Computed properties of WRu2Ni3Al4 (P4mm)

WRu2Ni3Al4 was modelled from TiRu2Ni3Al4 (P4mm; itself made from NiAl by substitution) by replacing Ti by W.

How was it computed?
The geometry is from r2SCAN (VASP, 450 eV cutoff) under symmetry constraints. Values from the machine-learned potential SevenNet-0 follow a separate relaxation.

Computing times, on virtual CPUs of a shared Intel Xeon server
Method | k-points | One run
r2SCAN (VASP) | 11×11×3 | 3.1 min on 6 CPUs
r2SCAN+rVV10 (VASP) | 11×11×3 | 8.5 min on 2 CPUs
MVS (VASP) | 11×11×3 | 5.1 min on 2 CPUs
SevenNet-0 | n/a | under 1 s on 1 CPU
One run is the wall time to compute the 10-atom cell from scratch, at fixed geometry with those k-points, plus any analysis of its bands, orbitals and charges, which differs between methods.

The properties listed below are for a state with no moment on Ni. Optical values are for the mean permittivity over polarisations, from direct transitions, broadened by 0.1 eV or more, and lack excitons, local fields and phonons. They have a k-mesh of their own (18×18×6), which can leave them a few per cent off. Free electrons have Gaussian fillings of 0.2 eV here, and an assumed damping of 0.1 eV. In tests on known metals, the reflectance of orange or red light was typically 5 points off, but up to 30 in coloured ones such as copper and gold. In tests on known crystals, the index and extinction at 193 nm were typically 0.1 off, and at times 0.6.

Where are the atoms?
data_WRu2Ni3Al4
_symmetry_space_group_name_H-M 'P4mm'
_symmetry_Int_Tables_number 99
_cell_length_a 2.932
_cell_length_b 2.932
_cell_length_c 14.781
_cell_angle_alpha 90
_cell_angle_beta 90
_cell_angle_gamma 90
loop_
_atom_site_label
_atom_site_fract_x
_atom_site_fract_y
_atom_site_fract_z
Al1 0.5 0.5 0.1
Al2 0.5 0.5 0.2909
Al3 0.5 0.5 0.4879
Al4 0.5 0.5 0.9106
W1 0.5 0.5 0.7056
Ni1 0 0 0.0085
Ni2 0 0 0.1927
Ni3 0 0 0.8198
Ru1 0 0 0.388
Ru2 0 0 0.596

What does the calculation predict?
Property | r2SCAN | SevenNet-0
Formation energy (eV/atom) | −0.547 | −0.593
Volume per atom (Å³) | 12.70 | 13.00
Reflectance at 589 nm (%) | 47.6 | n/a
Refractive index at 589 nm | 3.00 | n/a
Extinction coefficient at 193 nm | 2.17 | n/a

It has no band gap in r2SCAN, and the states at the Fermi level are mainly Ni d and Ru d. RPA@r2SCAN in the program VASP has no result, as it didn't converge within the allowed steps.

What is known of its stability?
At 0 K, SevenNet-0 finds it unstable, with imaginary vibration in a supercell of 40 atoms (down to 75i cm⁻¹).